Relaxed structures from a DFT study of interstitial Cu in MgO (Fm-3m)

They can include metastable forms and reference structures, such as a clean host or a free molecule. Learned potentials proposed many of the starting structures, and made any amorphous part.

A periodic cell (CuMg80O80, charge +3, atomic moments summing to 1.9 μB), relaxed in r2SCAN:
161
Lattice="-4.204 8.408 8.408 -8.408 8.408 -4.204 -4.204 -8.408 8.408" pbc="T T T"
O -4.206 4.203 -2.097
Mg -8.412 6.299 -2.1
O -6.305 6.299 -2.102
O -8.403 8.383 -2.122
O -4.197 2.105 0.004
Mg -2.103 2.098 -0.013
Mg -8.409 4.215 0.001
O -6.297 4.206 0.003
Mg -4.202 4.199 -0.006
Mg -10.508 6.294 0.001
O -8.407 6.299 -0.005
Mg -6.313 6.296 -0.006
Mg -8.403 8.361 -0.007
O -4.189 0.008 2.103
Mg -2.1 -0.018 2.094
Mg -6.245 0.068 2.103
O -10.513 2.126 2.099
Mg -8.402 2.143 2.107
O -6.291 2.123 2.105
Mg -4.19 2.109 2.102
O -2.086 2.103 2.109
Mg -10.509 4.216 2.099
O -8.406 4.209 2.101
Mg -6.314 4.208 2.097
O -4.184 4.212 2.119
O -10.512 6.301 2.105
Mg -8.412 6.294 2.1
O -6.315 6.303 2.098
Mg -10.516 8.368 2.109
O -8.412 8.384 2.102
Mg -6.315 8.392 2.101
O -10.524 10.442 2.117
Mg -8.408 10.429 2.106
Mg -10.731 12.361 2.315
O -2.105 -4.197 4.203
O -4.2 -2.107 4.204
O -10.503 -0.005 4.19
O -6.31 -0.002 4.2
Mg -4.201 -0.017 4.204
O -2.101 -0.027 4.202
Mg -2.112 2.01 4.201
Mg -10.509 2.114 4.196
O -8.411 2.119 4.212
Mg -6.314 2.107 4.204
O -4.205 2.092 4.212
O -2.147 4.09 4.237
O -10.509 4.207 4.199
Mg -8.403 4.211 4.194
O -6.314 4.207 4.202
Mg -4.269 4.186 4.202
Mg -10.506 6.303 4.199
O -8.415 6.305 4.21
Mg -6.337 6.312 4.198
O -4.261 6.319 4.192
O -10.515 8.39 4.22
Mg -8.414 8.394 4.209
O -6.327 8.422 4.201
O -12.609 10.508 4.203
O -8.424 10.516 4.193
O -10.516 12.607 4.228
O -12.597 14.706 4.179
Mg -6.255 -2.101 4.255
Mg -8.408 0.066 4.259
Mg -10.514 10.446 4.259
Mg -12.611 2.021 6.239
Mg -10.444 4.205 6.248
Mg -6.307 -4.207 6.31
O -4.212 -4.201 6.302
Mg -8.408 -2.102 6.322
O -6.307 -2.107 6.312
Mg -4.197 -2.109 6.311
Mg -10.509 -0.015 6.307
O -8.411 0.002 6.311
Mg -6.313 -0.008 6.311
O -4.213 -0.019 6.306
Mg -4.262 2.036 6.306
O -10.514 2.098 6.309
Mg -8.401 2.107 6.311
O -6.314 2.095 6.302
O -12.605 4.194 6.285
O -8.399 4.207 6.302
Mg -6.326 4.203 6.305
O -4.24 4.195 6.311
Mg -12.602 6.318 6.259
O -10.522 6.296 6.325
Mg -8.401 6.313 6.306
O -6.316 6.312 6.301
Mg -4.265 6.315 6.301
O -12.62 8.409 6.318
Mg -10.508 8.401 6.321
O -8.414 8.412 6.308
Mg -6.323 8.415 6.306
Mg -12.61 10.527 6.311
O -10.509 10.504 6.316
Mg -8.407 10.508 6.315
O -12.611 12.616 6.308
Mg -10.514 12.607 6.325
Mg -12.332 3.884 8.172
O -4.203 -6.314 8.394
O -6.301 -4.206 8.404
Mg -4.198 -4.208 8.388
O -8.405 -2.108 8.403
Mg -6.304 -2.102 8.393
O -4.205 -2.107 8.408
O -10.498 -0.025 8.408
Mg -8.397 -0.012 8.402
O -6.301 0.001 8.403
Mg -4.203 -0.009 8.404
O -12.594 2.008 8.391
Mg -10.434 2.018 8.408
O -8.394 2.093 8.411
Mg -6.308 2.109 8.398
O -10.455 4.192 8.399
Mg -8.382 4.203 8.405
O -6.311 4.208 8.407
Mg -10.442 6.326 8.408
O -8.397 6.311 8.411
Mg -6.311 6.311 8.404
O -12.561 6.425 8.434
O -10.502 8.42 8.421
Mg -8.392 8.417 8.406
O -6.298 8.41 8.403
Mg -4.205 8.397 8.389
Mg -12.595 8.502 8.408
O -12.608 10.538 8.41
Mg -10.5 10.528 8.41
Mg -4.259 4.204 8.455
Cu -13.645 5.247 9.352
Mg -6.307 -4.216 10.46
Mg -8.468 -2.105 10.454
O -6.307 -2.095 10.498
O -8.406 0 10.515
Mg -6.303 0.075 10.451
O -10.518 2.103 10.498
Mg -8.4 2.113 10.508
O -6.303 2.123 10.499
O -12.605 4.134 10.475
Mg -10.452 4.198 10.509
O -8.401 4.209 10.509
Mg -6.308 4.214 10.515
O -10.476 6.318 10.518
Mg -8.383 6.312 10.514
O -6.3 6.305 10.502
O -14.722 6.368 10.467
Mg -14.722 8.487 10.51
O -12.6 8.481 10.525
Mg -12.394 6.568 10.728
Mg -6.581 -1.791 12.393
Mg -8.486 0.083 12.609
O -6.322 0.092 12.597
Mg -10.53 2.116 12.61
O -8.428 2.128 12.606
Mg -6.312 2.149 12.606
O -10.533 4.215 12.591
Mg -8.403 4.211 12.615
O -12.612 6.312 12.636
Mg -12.614 4.195 12.662
Mg -14.721 6.314 12.655
O -8.407 0.002 14.695
O -10.514 2.105 14.707
Mg -8.414 2.121 14.71

A periodic cell (CuMg80O80, charge +2, atomic moments summing to 0.9 μB), relaxed in r2SCAN:
161
Lattice="-4.204 8.408 8.408 -8.408 8.408 -4.204 -4.204 -8.408 8.408" pbc="T T T"
Mg -8.465 6.302 -2.096
O -8.403 8.403 -2.081
O -4.204 4.201 -1.989
O -6.305 6.304 -1.989
Cu -5.263 5.259 -0.618
O -4.178 1.981 0.014
Mg -1.988 1.984 -0.001
O -6.459 4.047 -0.028
Mg -8.494 4.176 -0.001
O -8.524 6.332 0.017
Mg -8.52 8.524 0.001
Mg -3.829 3.824 0.184
Mg -6.686 6.689 0.198
O -4.209 -0.025 2.114
Mg -2.113 -0.016 2.106
O -10.509 2.09 2.105
Mg -8.418 2.094 2.093
O -6.305 2.094 2.093
O -2.105 2.103 2.089
Mg -10.521 4.192 2.107
O -8.413 4.207 2.092
Mg -6.323 4.187 2.114
O -4.193 4.19 2.072
O -10.528 6.307 2.112
O -6.321 6.321 2.08
Mg -10.526 8.412 2.108
O -8.407 8.413 2.094
O -10.511 10.515 2.102
Mg -8.415 10.53 2.111
Mg -10.515 12.614 2.093
Mg -4.216 2.02 2.155
Mg -8.489 6.299 2.162
Mg -6.268 -2.101 4.176
O -4.207 -2.105 4.208
Mg -2.149 -2.1 4.209
O -10.497 -0.024 4.228
Mg -8.404 0.038 4.172
O -6.311 -0.001 4.207
Mg -4.213 -0.005 4.215
O -2.133 0.022 4.206
O -12.577 2.072 4.211
Mg -10.498 2.104 4.202
O -8.405 2.11 4.195
Mg -6.312 2.106 4.206
O -4.213 2.108 4.203
Mg -2.125 2.124 4.209
Mg -12.563 4.195 4.21
O -10.501 4.203 4.203
Mg -8.413 4.201 4.207
O -6.306 4.21 4.184
Mg -4.211 4.208 4.209
O -2.11 4.21 4.203
O -12.597 6.309 4.207
Mg -10.518 6.305 4.217
O -8.409 6.304 4.205
Mg -6.311 6.307 4.212
O -4.213 6.302 4.187
Mg -12.603 8.417 4.206
O -10.505 8.403 4.201
Mg -8.412 8.402 4.213
O -6.311 8.412 4.212
O -12.605 10.52 4.208
Mg -10.513 10.472 4.175
O -8.412 10.524 4.229
O -10.509 12.612 4.202
O -12.589 14.7 4.229
Mg -12.585 16.787 4.21
Mg -8.252 -1.947 6.163
Mg -10.666 12.452 6.162
Mg -6.249 -4.208 6.312
O -4.193 -4.212 6.309
O -6.272 -2.095 6.297
Mg -4.189 -2.099 6.309
O -8.399 0.037 6.294
Mg -6.266 0.046 6.31
O -4.199 0.01 6.308
Mg -10.506 0.058 6.31
Mg -12.597 2.113 6.31
O -10.505 2.117 6.306
Mg -8.403 2.13 6.301
O -6.303 2.118 6.303
Mg -4.206 2.111 6.306
O -12.59 4.205 6.316
Mg -10.499 4.211 6.31
O -8.404 4.209 6.301
Mg -6.311 4.208 6.3
O -4.205 4.208 6.302
Mg -12.598 6.307 6.313
O -10.507 6.302 6.306
Mg -8.408 6.297 6.307
O -6.3 6.299 6.305
Mg -4.205 6.303 6.301
O -12.617 8.395 6.304
Mg -10.514 8.38 6.303
O -8.403 8.389 6.306
Mg -6.298 8.385 6.306
Mg -8.406 10.448 6.31
Mg -12.656 10.465 6.309
O -10.516 10.47 6.294
O -12.648 12.602 6.296
O -6.19 -4.233 8.422
Mg -6.224 -2.078 8.408
O -8.259 -1.948 8.381
O -6.287 0.024 8.406
O -10.536 0.12 8.426
Mg -8.386 0.089 8.41
O -12.635 2.136 8.412
O -8.407 2.126 8.41
Mg -6.302 2.117 8.408
Mg -10.515 2.155 8.416
Mg -12.605 4.216 8.421
O -10.511 4.212 8.416
Mg -8.41 4.211 8.408
O -6.312 4.207 8.406
Mg -4.244 4.202 8.377
O -12.619 6.301 8.409
Mg -10.512 6.297 8.408
O -8.408 6.296 8.41
Mg -6.309 6.293 8.406
Mg -12.629 8.39 8.408
O -10.517 8.382 8.408
Mg -8.404 8.353 8.412
O -6.28 8.37 8.415
Mg -10.536 10.418 8.405
O -12.636 10.483 8.405
Mg -8.396 -2.087 10.524
O -6.306 -2.108 10.501
O -8.42 0.005 10.505
Mg -6.309 0.001 10.509
O -10.519 2.129 10.532
Mg -8.409 2.119 10.52
O -6.32 2.099 10.511
O -12.618 4.211 10.519
Mg -10.51 4.211 10.516
O -8.418 4.204 10.519
Mg -6.333 4.199 10.508
O -14.716 6.302 10.513
Mg -12.612 6.306 10.499
O -10.514 6.299 10.514
Mg -8.411 6.294 10.509
O -6.319 6.301 10.511
Mg -14.714 8.402 10.506
O -12.615 8.401 10.51
Mg -10.516 8.388 10.51
Mg -6.227 -4.195 10.564
Mg -10.506 0.085 10.573
Mg -6.308 -2.098 12.617
Mg -8.407 0 12.62
O -6.319 -0.013 12.609
Mg -10.509 2.112 12.634
O -8.418 2.098 12.62
Mg -6.322 2.083 12.614
Mg -12.608 4.201 12.589
O -10.527 4.209 12.643
Mg -8.406 4.197 12.616
O -6.325 4.194 12.615
Mg -14.712 6.305 12.584
O -12.611 6.304 12.61
O -8.403 -0.012 14.72
O -10.51 2.097 14.737
Mg -8.389 2.089 14.713

A periodic cell (CuMg39O39, charge +1), relaxed in r2SCAN:
79
Lattice="-6.306 4.204 6.306 -6.306 -6.306 4.204 6.306 4.204 6.306" pbc="T T T"
O -2.116 -2.085 2.134
Mg -2.094 0.043 2.14
O -0.011 0.011 2.1
Mg -4.204 -4.205 4.201
O -4.197 -2.112 4.217
Mg -2.103 -2.103 4.203
Mg -4.177 -0.009 4.197
O -2.099 0.004 4.205
Mg -0.01 0.006 4.195
O -4.159 2.115 4.184
Mg -2.091 2.106 4.208
O -0.003 2.096 4.208
Mg 2.076 2.102 4.193
Mg -6.303 -4.209 6.305
O -4.208 -4.221 6.295
Mg -4.153 -2.157 6.303
O -6.289 -2.144 6.322
O -2.087 -2.105 6.292
O -4.157 -0.018 6.319
Mg -2.091 -0.007 6.295
O -0.004 0.003 6.296
Mg -4.174 2.111 6.305
O -2.097 2.094 6.298
Mg -0.01 2.093 6.31
O 2.055 2.118 6.318
O -0.01 4.202 6.313
O -6.214 2.187 6.376
Mg -6.085 -0.216 6.509
Mg 3.985 2.311 6.506
O -8.397 -2.104 8.416
O -4.217 -2.095 8.407
Mg -2.107 -2.087 8.393
Mg -8.41 0.001 8.426
O -6.288 -0.011 8.442
Mg -4.154 0.002 8.445
O -2.089 -0.011 8.403
Mg 0.005 0.001 8.404
Mg -6.299 2.113 8.42
O -4.189 2.098 8.415
Mg -2.094 2.058 8.365
O -0.012 2.089 8.405
Mg -4.247 4.202 8.357
O -2.115 4.185 8.37
Mg 0.005 4.19 8.389
O 2.115 4.204 8.396
Mg -6.314 -2.147 8.451
Mg 2.055 2.1 8.455
Mg -2.309 4.002 10.309
Mg 0.211 6.509 10.302
O 0.08 4.126 10.437
O -2.18 6.372 10.435
O -10.501 -2.092 10.493
Mg -8.409 -2.104 10.504
Mg -4.251 -2.063 10.505
O -2.117 -2.063 10.515
Mg 0.008 -2.076 10.505
O -8.408 -0.001 10.506
Mg -6.32 0 10.506
O -4.205 -0.001 10.507
Mg -2.089 -0.001 10.507
O 0 -0.001 10.507
O -6.314 2.103 10.497
Mg -4.246 2.063 10.509
O -2.115 2.062 10.499
Mg 0.005 2.075 10.509
O -4.247 4.186 10.492
Cu -1.041 5.256 11.58
Mg -8.411 -0.005 12.586
O -6.292 0.006 12.571
Mg -4.159 -0.004 12.571
O -2.093 0.008 12.611
Mg -6.311 2.142 12.565
O -4.217 2.089 12.607
Mg -2.107 2.083 12.621
Mg -4.233 4.198 12.617
O -2.191 4.127 12.682
O -6.292 2.138 14.692
Mg -4.159 2.15 14.711
O -4.207 4.218 14.72

A periodic cell (CuMg39O39, charge +3, net moment 2 μB), relaxed in HSE06:
79
Lattice="-6.306 4.204 6.306 -6.306 -6.306 4.204 6.306 4.204 6.306" pbc="T T T"
Mg -1.806 -0.326 1.846
O -2.073 -2.187 2.095
O 0.058 -0.025 2.096
Cu -3.134 1.039 3.079
Mg -4.206 -4.234 4.214
O -4.212 -2.176 4.227
Mg -2.103 -2.182 4.212
O -2.136 -0.045 4.167
Mg 0.073 -0.001 4.204
O -4.155 2.122 4.154
O 0.044 2.102 4.216
Mg 2.123 2.087 4.213
Mg -4.445 -0.279 4.445
Mg -1.849 2.36 4.455
Mg -6.229 -4.211 6.31
O -4.187 -4.226 6.312
O -6.294 -2.112 6.31
O -2.114 -2.085 6.297
O -4.207 -0.007 6.338
O -0.029 0.018 6.287
O -6.285 2.093 6.29
O -2.09 2.103 6.344
O 2.119 2.101 6.334
O -4.18 4.177 6.282
O 0.021 4.191 6.329
O 4.22 4.18 6.282
Mg -4.188 -2.17 6.361
Mg -6.35 -0.004 6.355
Mg -2.11 0.002 6.369
Mg -4.191 2.1 6.364
Mg 0.059 2.093 6.374
O -8.382 -2.055 8.423
Mg -6.239 -2.063 8.405
O -4.186 -2.113 8.415
Mg -2.097 -2.117 8.403
Mg -8.406 -0.015 8.412
O -6.285 -0.015 8.414
Mg -4.18 -0.015 8.414
O -2.089 -0.016 8.414
Mg 0.001 -0.011 8.413
Mg -6.224 2.024 8.419
Mg 2.103 2.011 8.428
O -4.181 2.088 8.414
Mg -2.091 2.091 8.423
O 0.011 2.089 8.435
Mg -4.178 4.199 8.406
O -2.106 4.191 8.422
Mg -0.063 4.178 8.422
O 2.105 4.106 8.466
Mg -12.537 -2.115 10.443
Mg -4.196 -2.128 10.464
O -8.416 -0.016 10.517
Mg -6.363 -0.023 10.466
O -4.208 -0.013 10.495
Mg -2.102 -0.019 10.457
O -0.022 -0.04 10.533
Mg -0.05 2.023 10.518
O -6.306 2.103 10.513
O -2.106 2.068 10.526
Mg -4.18 2.159 10.461
O -4.189 4.209 10.51
Mg -2.112 4.188 10.507
O -0.033 4.188 10.523
O -2.106 6.297 10.504
Mg -0.063 6.296 10.502
Mg -8.409 -2.058 10.573
Mg -4.485 0.299 12.37
Mg -8.421 -0.006 12.621
O -6.352 -0.002 12.605
Mg -6.375 2.173 12.609
O -4.217 2.168 12.597
Mg -2.088 2.166 12.61
Mg -4.207 4.214 12.608
O -2.104 4.196 12.611
Mg -2.109 6.23 12.552
O -2.09 0.077 12.661
O -6.284 2.077 14.689
Mg -4.19 2.163 14.701
O -4.21 4.19 14.717

A periodic cell (CuMg39O39, charge +2, net moment 1 μB), relaxed in HSE06:
79
Lattice="-6.306 4.204 6.306 -6.306 -6.306 4.204 6.306 4.204 6.306" pbc="T T T"
O -2.13 -2.076 2.082
O -0.021 0.009 2.088
Mg -2.105 0.076 2.158
Mg -4.205 -4.197 4.204
O -4.218 -2.087 4.232
Mg -2.112 -2.089 4.201
Mg -4.17 0.013 4.215
O -2.105 0.005 4.208
Mg -0.024 0.008 4.199
O -4.179 2.116 4.191
Mg -2.105 2.117 4.212
O -0.024 2.095 4.211
Mg 2.042 2.097 4.214
Mg -6.307 -4.222 6.314
O -4.178 -4.226 6.329
O -6.288 -2.196 6.327
Mg -4.109 -2.2 6.315
O -2.084 -2.133 6.327
O -4.1 -0.02 6.325
Mg -2.078 0 6.309
O -0.026 0.011 6.309
Mg -4.142 2.132 6.299
O -2.101 2.119 6.307
Mg -0.051 2.112 6.32
O 1.97 2.144 6.327
O -6.175 2.245 6.273
Mg -5.938 -0.358 6.497
Mg 3.802 2.484 6.515
O -8.412 -2.081 8.4
O -4.216 -2.095 8.415
Mg -2.101 -2.056 8.417
Mg -8.434 0.008 8.414
O -6.309 0.006 8.378
O -2.095 0.014 8.417
Mg -0.013 0.017 8.415
Mg -6.306 2.129 8.411
O -4.21 2.111 8.402
Mg -2.108 2.086 8.386
O -0.032 2.132 8.445
Mg -4.245 4.207 8.373
O -2.112 4.211 8.402
Mg -0.022 4.213 8.4
O 2.074 4.213 8.419
Mg -6.339 -2.159 8.455
Mg -4.145 0.028 8.455
Mg 2.013 2.108 8.479
Mg -2.279 4.057 10.356
Mg 0.156 6.472 10.356
O -10.503 -2.071 10.501
Mg -8.427 -2.078 10.504
O -6.351 -2.07 10.514
Mg -4.327 -1.992 10.509
O -2.149 -1.988 10.527
Mg 0.006 -2.026 10.501
O -8.418 0.025 10.497
Mg -6.342 0.029 10.501
O -4.238 0.031 10.51
Mg -2.106 0.034 10.518
O 0.001 0.015 10.516
O -6.337 2.11 10.492
Mg -4.26 2.094 10.514
O -2.129 2.087 10.505
Mg -0.021 2.072 10.53
O -4.254 4.204 10.497
O -0.013 4.219 10.629
O -2.112 6.305 10.63
Cu -1.07 5.276 11.964
Mg -8.401 -0.012 12.589
O -6.317 0.001 12.604
Mg -4.191 0.015 12.591
O -2.113 0.014 12.619
Mg -6.322 2.135 12.584
O -4.243 2.096 12.612
Mg -2.136 2.054 12.616
O -2.258 4.09 12.58
Mg -4.292 4.2 12.614
O -6.309 2.14 14.705
Mg -4.184 2.15 14.713
O -4.22 4.235 14.711

A periodic cell (CuMg39O39, charge +1), relaxed in HSE06:
79
Lattice="-6.306 4.204 6.306 -6.306 -6.306 4.204 6.306 4.204 6.306" pbc="T T T"
Mg -1.894 -0.204 1.901
O -2.088 -2.141 2.091
O 0.041 -0.018 2.084
Cu -3.162 1.051 3.17
Mg -4.207 -4.207 4.203
O -4.222 -2.141 4.221
Mg -2.096 -2.117 4.214
Mg 0.025 -0.007 4.21
O 0.044 2.118 4.216
Mg 2.112 2.093 4.208
O -2.019 -0.072 4.271
O -4.29 2.182 4.269
Mg -4.426 -0.216 4.409
Mg -1.882 2.313 4.404
Mg -6.284 -4.204 6.294
O -4.203 -4.21 6.311
O -6.293 -2.094 6.305
O -2.115 -2.104 6.316
Mg -6.357 0.002 6.343
O -4.222 -0.01 6.338
Mg -2.1 0.002 6.322
O 0.003 0.014 6.312
O -6.32 2.098 6.313
Mg -4.21 2.114 6.313
O -2.087 2.12 6.335
O 2.115 2.087 6.303
Mg 2.097 4.189 6.291
Mg -4.197 -2.148 6.351
Mg 0.049 2.1 6.354
O 2.026 4.13 8.339
O -8.393 -2.065 8.413
Mg -6.258 -2.062 8.403
O -4.194 -2.104 8.417
Mg -2.1 -2.104 8.405
Mg -8.421 -0.001 8.405
O -6.305 -0.001 8.405
Mg -4.19 0 8.404
O -2.102 -0.001 8.404
Mg -0.001 -0.001 8.405
Mg -6.262 2.063 8.407
O -4.195 2.103 8.392
Mg -2.101 2.101 8.405
O -0.007 2.092 8.421
Mg 2.097 2.078 8.408
Mg -4.195 4.211 8.399
O -2.104 4.209 8.408
Mg -0.023 4.194 8.401
O -10.498 -2.089 10.508
Mg -8.415 -2.057 10.549
O -6.319 -2.101 10.497
O -2.089 -2.122 10.475
O -8.417 0.01 10.509
Mg -6.351 -0.004 10.468
O -4.218 0.006 10.47
Mg -2.098 -0.006 10.486
O 0.004 -0.017 10.499
Mg -0.053 2.046 10.507
O -6.292 2.088 10.504
Mg -4.199 2.142 10.46
O -2.117 2.099 10.494
O -4.202 4.206 10.5
Mg -2.113 4.196 10.499
O -0.045 4.186 10.523
O -2.105 6.298 10.503
Mg -0.026 6.315 10.51
Mg -4.417 0.203 12.403
O -2.029 0.061 12.54
Mg -8.419 0.004 12.617
O -6.349 0.013 12.592
O -4.218 2.135 12.589
Mg -2.097 2.113 12.596
Mg -6.353 2.151 12.609
Mg -4.21 4.203 12.608
O -2.115 4.191 12.607
Mg -2.109 6.26 12.569
O -6.315 2.112 14.696
Mg -4.211 2.125 14.708
O -4.204 4.203 14.711
Mg -6.261 2.1 16.764

A periodic cell (CuMg39O39, charge -1), relaxed in HSE06:
79
Lattice="-6.306 4.204 6.306 -6.306 -6.306 4.204 6.306 4.204 6.306" pbc="T T T"
Mg -1.89 -0.209 1.898
O -2.079 -2.169 2.081
O 0.066 -0.032 2.072
Cu -3.156 1.049 3.156
Mg -4.208 -4.207 4.205
O -4.234 -2.168 4.237
Mg -2.096 -2.119 4.215
Mg 0.024 -0.005 4.212
O 0.068 2.132 4.228
Mg 2.113 2.091 4.209
Mg -4.422 -0.215 4.405
O -1.92 -0.176 4.373
O -4.389 2.286 4.365
Mg -1.887 2.311 4.405
Mg -6.284 -4.202 6.293
O -4.203 -4.209 6.322
O -6.265 -2.064 6.313
O -2.127 -2.136 6.348
Mg -6.348 0.005 6.341
Mg -2.098 0.003 6.321
O 0.034 0.019 6.342
O -6.35 2.09 6.342
Mg -4.21 2.115 6.31
O 2.123 2.055 6.271
Mg 2.097 4.189 6.294
Mg -4.197 -2.141 6.351
O -4.229 -0.02 6.365
O -2.074 2.137 6.362
Mg 0.051 2.105 6.357
O 1.924 4.022 8.241
Mg -6.263 -2.063 8.4
O -4.192 -2.108 8.423
Mg -2.101 -2.105 8.405
O -8.384 -2.037 8.424
Mg -8.418 -0.001 8.405
O -6.307 -0.001 8.405
Mg -4.195 -0.001 8.405
O -2.116 -0.001 8.405
Mg -0.004 -0.001 8.405
Mg -6.264 2.061 8.411
O -4.192 2.105 8.387
Mg -2.101 2.103 8.406
O -0.036 2.061 8.426
Mg 2.095 2.075 8.409
Mg -4.193 4.212 8.398
O -2.105 4.221 8.409
Mg -0.023 4.191 8.402
O -2.075 -2.139 10.449
O -4.227 0.016 10.446
O -10.488 -2.057 10.54
Mg -8.417 -2.055 10.545
O -6.348 -2.094 10.47
O -8.421 0.016 10.512
Mg -6.347 -0.008 10.47
Mg -2.098 -0.007 10.487
O 0.032 -0.022 10.469
Mg -0.056 2.044 10.512
O -6.262 2.06 10.497
Mg -4.196 2.137 10.46
O -2.126 2.132 10.463
O -4.203 4.206 10.488
Mg -2.115 4.195 10.498
O -0.07 4.174 10.537
O -2.106 6.286 10.505
Mg -0.025 6.317 10.51
Mg -4.418 0.209 12.409
O -1.926 0.166 12.436
Mg -8.42 0.006 12.619
O -6.374 0.026 12.579
Mg -2.098 2.113 12.596
Mg -6.361 2.157 12.605
O -4.234 2.164 12.574
Mg -4.207 4.204 12.606
O -2.114 4.185 12.604
Mg -2.112 6.257 12.573
O -6.345 2.143 14.691
Mg -4.212 2.128 14.707
O -4.194 4.203 14.712
Mg -6.255 2.096 16.759

A periodic cell (CuMg39O39, net moment 1 μB), relaxed in HSE06:
79
Lattice="-6.306 4.204 6.306 -6.306 -6.306 4.204 6.306 4.204 6.306" pbc="T T T"
Mg -1.889 -0.211 1.891
O -2.08 -2.156 2.083
O 0.054 -0.026 2.076
Cu -3.158 1.05 3.16
Mg -4.21 -4.209 4.204
O -4.228 -2.158 4.23
Mg -2.098 -2.115 4.213
Mg 0.02 -0.003 4.209
O 0.056 2.126 4.224
Mg 2.112 2.093 4.209
O -1.987 -0.109 4.309
O -4.322 2.218 4.304
Mg -4.426 -0.22 4.414
Mg -1.883 2.316 4.412
Mg -6.287 -4.205 6.296
O -4.202 -4.211 6.316
O -6.286 -2.086 6.31
O -2.12 -2.115 6.328
Mg -6.353 0 6.343
Mg -2.099 0.003 6.321
O 0.015 0.016 6.323
O -6.331 2.094 6.321
Mg -4.21 2.113 6.311
O 2.116 2.076 6.292
Mg 2.098 4.191 6.294
Mg -4.199 -2.147 6.352
O -4.226 -0.018 6.355
O -2.08 2.129 6.353
Mg 0.048 2.102 6.356
O 1.99 4.091 8.303
Mg -6.258 -2.062 8.404
O -4.191 -2.107 8.42
Mg -2.098 -2.105 8.402
O -8.385 -2.049 8.422
Mg -8.422 -0.001 8.405
O -6.308 -0.001 8.405
Mg -4.192 -0.001 8.405
O -2.108 -0.001 8.405
Mg -0.002 -0.002 8.405
Mg -6.26 2.061 8.407
O -4.192 2.104 8.39
Mg -2.098 2.103 8.408
O -0.015 2.08 8.422
Mg 2.099 2.08 8.41
Mg -4.195 4.21 8.397
O -2.105 4.215 8.411
Mg -0.02 4.195 8.404
O -10.495 -2.078 10.519
O -6.328 -2.097 10.489
O -2.08 -2.132 10.458
O -8.421 0.013 10.511
Mg -6.352 -0.003 10.468
O -4.226 0.015 10.456
Mg -2.101 -0.007 10.488
O 0.012 -0.018 10.488
Mg -0.052 2.046 10.509
O -6.283 2.081 10.501
Mg -4.198 2.143 10.459
O -2.119 2.111 10.483
O -4.203 4.208 10.495
Mg -2.114 4.195 10.5
O -0.058 4.178 10.532
O -2.106 6.292 10.502
Mg -0.022 6.313 10.508
Mg -8.415 -2.055 10.55
Mg -4.42 0.211 12.399
O -1.992 0.1 12.501
Mg -8.419 0.006 12.617
O -6.361 0.022 12.584
Mg -2.1 2.111 12.598
Mg -6.357 2.154 12.608
O -4.228 2.153 12.581
Mg -4.208 4.206 12.607
O -2.114 4.188 12.606
Mg -2.11 6.258 12.567
O -6.322 2.122 14.695
Mg -4.208 2.123 14.707
O -4.202 4.203 14.711
Mg -6.259 2.099 16.761

A periodic cell (CuMg39O39, charge +3, net moment 2 μB), relaxed in DD-RSH-CAM:
79
Lattice="-6.306 4.204 6.306 -6.306 -6.306 4.204 6.306 4.204 6.306" pbc="T T T"
Mg -1.753 -0.363 1.822
O -2.071 -2.189 2.098
O 0.079 -0.032 2.097
Cu -3.121 1.02 3.017
O -4.148 2.065 4.118
Mg -4.204 -4.226 4.214
O -4.211 -2.17 4.226
Mg -2.108 -2.18 4.213
O -2.143 0.015 4.153
Mg 0.077 0.005 4.21
O 0.056 2.104 4.222
Mg 2.123 2.087 4.213
Mg -4.454 -0.277 4.441
Mg -1.837 2.357 4.449
Mg -6.231 -4.208 6.311
O -4.19 -4.226 6.312
O -6.292 -2.113 6.316
O -2.119 -2.079 6.293
O -4.206 -0.006 6.337
O -0.027 0.019 6.292
O -6.28 2.089 6.289
O -2.093 2.103 6.342
O 2.12 2.104 6.337
O -4.177 4.168 6.272
O 0.02 4.195 6.328
O 4.22 4.179 6.287
Mg -4.192 -2.167 6.362
Mg -6.347 -0.009 6.354
Mg -2.112 0.009 6.366
Mg -4.186 2.089 6.374
Mg 0.059 2.096 6.377
Mg -2.1 4.245 6.367
O -8.387 -2.059 8.427
Mg -6.235 -2.061 8.408
O -4.183 -2.113 8.42
Mg -2.099 -2.117 8.404
Mg -8.407 -0.017 8.411
O -6.283 -0.016 8.416
Mg -4.178 -0.021 8.419
O -2.091 -0.02 8.419
Mg -0.001 -0.007 8.413
Mg -6.21 2.011 8.424
Mg 2.094 2.022 8.429
O -4.178 2.083 8.416
Mg -2.09 2.089 8.426
O 0.003 2.084 8.437
Mg -4.173 4.2 8.407
O -2.106 4.19 8.42
Mg -0.06 4.177 8.423
O 2.058 4.128 8.493
Mg -12.523 -2.118 10.433
Mg -4.203 -2.125 10.473
O -8.417 -0.014 10.516
Mg -6.372 -0.026 10.464
O -4.207 -0.009 10.507
Mg -2.096 -0.016 10.466
O -0.016 -0.042 10.529
Mg -0.056 2.02 10.523
O -6.314 2.109 10.512
O -2.11 2.067 10.531
Mg -4.179 2.167 10.458
O -4.189 4.207 10.512
Mg -2.112 4.182 10.506
O -0.043 4.188 10.529
O -2.109 6.296 10.506
Mg -0.083 6.288 10.501
Mg -4.528 0.331 12.359
Mg -2.113 6.22 12.547
Mg -8.428 -0.006 12.619
O -6.372 0.007 12.607
Mg -6.391 2.186 12.612
O -4.22 2.174 12.603
Mg -2.081 2.156 12.616
Mg -4.205 4.217 12.611
O -2.102 4.192 12.613
O -2.058 0.066 12.689
O -6.274 2.07 14.69
Mg -4.182 2.181 14.699
O -4.211 4.197 14.719
